Relaxed structures: Nb2Pt

In Nb2Pt, a fraction x of the Nb atoms was replaced by Ta. Every composition used one cell of 12 atoms with 8 of these sites, and the atoms and the lattice relaxed.

Nb2Pt (P4/nmm), relaxed in mBEEF (VASP):
{"group": "P4/nmm", "origin": 2, "cell": {"a": 3.322, "c": 9.096}, "sites": [["Nb", "2c", 0.25, 0.25, 0.2714], ["Nb", "2c", 0.25, 0.25, 0.9171], ["Pt", "2c", 0.25, 0.25, 0.5872]]}

Nb2Pt (P4/nmm), relaxed in r2SCAN+SOC (our DFT code):
{"group": "P4/nmm", "origin": 2, "cell": {"a": 3.351, "c": 9.19}, "sites": [["Nb", "2c", 0.25, 0.25, 0.0827], ["Nb", "2c", 0.25, 0.25, 0.7298], ["Pt", "2c", 0.25, 0.25, 0.4115]]}

TaNb7Pt4 (I4mm), relaxed in PBEsol (our DFT code):
{"group": "I4mm", "cell": {"a": 4.704, "c": 18.243}, "sites": [["Nb", "2a", 0, 0, 0.1151], ["Nb", "2a", 0, 0, 0.2914], ["Nb", "2a", 0, 0, 0.616], ["Nb", "4b", 0, 0.5, 0.2083], ["Nb", "4b", 0, 0.5, 0.3848], ["Pt", "2a", 0, 0, 0.4562], ["Pt", "2a", 0, 0, 0.956], ["Pt", "4b", 0, 0.5, 0.0438], ["Ta", "2a", 0, 0, 0.7915]]}

TaNb7Pt4 (I4mm), relaxed in r2SCAN+SOC (our DFT code):
{"group": "I4mm", "cell": {"a": 4.743, "c": 18.35}, "sites": [["Nb", "2a", 0, 0, 0.1146], ["Nb", "2a", 0, 0, 0.2913], ["Nb", "2a", 0, 0, 0.6158], ["Nb", "4b", 0, 0.5, 0.2085], ["Nb", "4b", 0, 0.5, 0.3851], ["Pt", "2a", 0, 0, 0.4558], ["Pt", "2a", 0, 0, 0.9554], ["Pt", "4b", 0, 0.5, 0.0443], ["Ta", "2a", 0, 0, 0.7913]]}

Ta5Nb3Pt4 (I4mm), relaxed in PBEsol (our DFT code):
{"group": "I4mm", "cell": {"a": 4.705, "c": 18.227}, "sites": [["Nb", "2a", 0, 0, 0.791], ["Nb", "4b", 0, 0.5, 0.2087], ["Pt", "2a", 0, 0, 0.4559], ["Pt", "2a", 0, 0, 0.9561], ["Pt", "4b", 0, 0.5, 0.044], ["Ta", "2a", 0, 0, 0.116], ["Ta", "2a", 0, 0, 0.2911], ["Ta", "2a", 0, 0, 0.6151], ["Ta", "4b", 0, 0.5, 0.3847]]}

Ta5Nb3Pt4 (I4mm), relaxed in mBEEF (VASP):
{"group": "I4mm", "cell": {"a": 4.686, "c": 18.12}, "sites": [["Nb", "2a", 0, 0, 0.7913], ["Nb", "4b", 0, 0.5, 0.2087], ["Pt", "2a", 0, 0, 0.4561], ["Pt", "2a", 0, 0, 0.9563], ["Pt", "4b", 0, 0.5, 0.0437], ["Ta", "2a", 0, 0, 0.1153], ["Ta", "2a", 0, 0, 0.2912], ["Ta", "2a", 0, 0, 0.6143], ["Ta", "4b", 0, 0.5, 0.3854]]}

Ta5Nb3Pt4 (I4mm), relaxed in r2SCAN+SOC (our DFT code):
{"group": "I4mm", "cell": {"a": 4.743, "c": 18.283}, "sites": [["Nb", "2a", 0, 0, 0.7908], ["Nb", "4b", 0, 0.5, 0.209], ["Pt", "2a", 0, 0, 0.4553], ["Pt", "2a", 0, 0, 0.9556], ["Pt", "4b", 0, 0.5, 0.0445], ["Ta", "2a", 0, 0, 0.1157], ["Ta", "2a", 0, 0, 0.2908], ["Ta", "2a", 0, 0, 0.6145], ["Ta", "4b", 0, 0.5, 0.3852]]}

Ta5Nb3Pt4 (I4mm), relaxed in HSE06 (our DFT code):
{"group": "I4mm", "cell": {"a": 4.735, "c": 18.275}, "sites": [["Nb", "2a", 0, 0, 0.7903], ["Nb", "4b", 0, 0.5, 0.2093], ["Pt", "2a", 0, 0, 0.455], ["Pt", "2a", 0, 0, 0.9553], ["Pt", "4b", 0, 0.5, 0.0448], ["Ta", "2a", 0, 0, 0.1161], ["Ta", "2a", 0, 0, 0.2902], ["Ta", "2a", 0, 0, 0.6149], ["Ta", "4b", 0, 0.5, 0.385]]}

Ta7NbPt4 (I4mm), relaxed in PBEsol (our DFT code):
{"group": "I4mm", "cell": {"a": 4.715, "c": 18.172}, "sites": [["Nb", "2a", 0, 0, 0.2085], ["Pt", "2a", 0, 0, 0.044], ["Pt", "2a", 0, 0, 0.5442], ["Pt", "4b", 0, 0.5, 0.4559], ["Ta", "2a", 0, 0, 0.3851], ["Ta", "2a", 0, 0, 0.7085], ["Ta", "2a", 0, 0, 0.8842], ["Ta", "4b", 0, 0.5, 0.1157], ["Ta", "4b", 0, 0.5, 0.2912]]}

Ta7NbPt4 (I4mm), relaxed in r2SCAN+SOC (our DFT code):
{"group": "I4mm", "cell": {"a": 4.752, "c": 18.21}, "sites": [["Nb", "2a", 0, 0, 0.2088], ["Pt", "2a", 0, 0, 0.0445], ["Pt", "2a", 0, 0, 0.5449], ["Pt", "4b", 0, 0.5, 0.4552], ["Ta", "2a", 0, 0, 0.3857], ["Ta", "2a", 0, 0, 0.7089], ["Ta", "2a", 0, 0, 0.8845], ["Ta", "4b", 0, 0.5, 0.1153], ["Ta", "4b", 0, 0.5, 0.2909]]}

Ta2Pt (P4/nmm), relaxed in r2SCAN (our DFT code):
{"group": "P4/nmm", "origin": 2, "cell": {"a": 3.358, "c": 9.124}, "sites": [["Pt", "2c", 0.25, 0.25, 0.59], ["Ta", "2c", 0.25, 0.25, 0.2693], ["Ta", "2c", 0.25, 0.25, 0.9175]]}

Ta2Pt (P4/nmm), relaxed in PBEsol (our DFT code):
{"group": "P4/nmm", "origin": 2, "cell": {"a": 3.336, "c": 9.079}, "sites": [["Pt", "2c", 0.25, 0.25, 0.5883], ["Ta", "2c", 0.25, 0.25, 0.269], ["Ta", "2c", 0.25, 0.25, 0.9171]]}

Ta2Pt (P4/nmm), relaxed in r2SCAN+SOC (our DFT code):
{"group": "P4/nmm", "origin": 2, "cell": {"a": 3.362, "c": 9.092}, "sites": [["Pt", "2c", 0.25, 0.25, 0.5897], ["Ta", "2c", 0.25, 0.25, 0.2697], ["Ta", "2c", 0.25, 0.25, 0.9178]]}

Ta2Pt (P4/nmm), relaxed in HSE06 (our DFT code):
{"group": "P4/nmm", "origin": 2, "cell": {"a": 3.355, "c": 9.122}, "sites": [["Pt", "2c", 0.25, 0.25, 0.5899], ["Ta", "2c", 0.25, 0.25, 0.2699], ["Ta", "2c", 0.25, 0.25, 0.918]]}
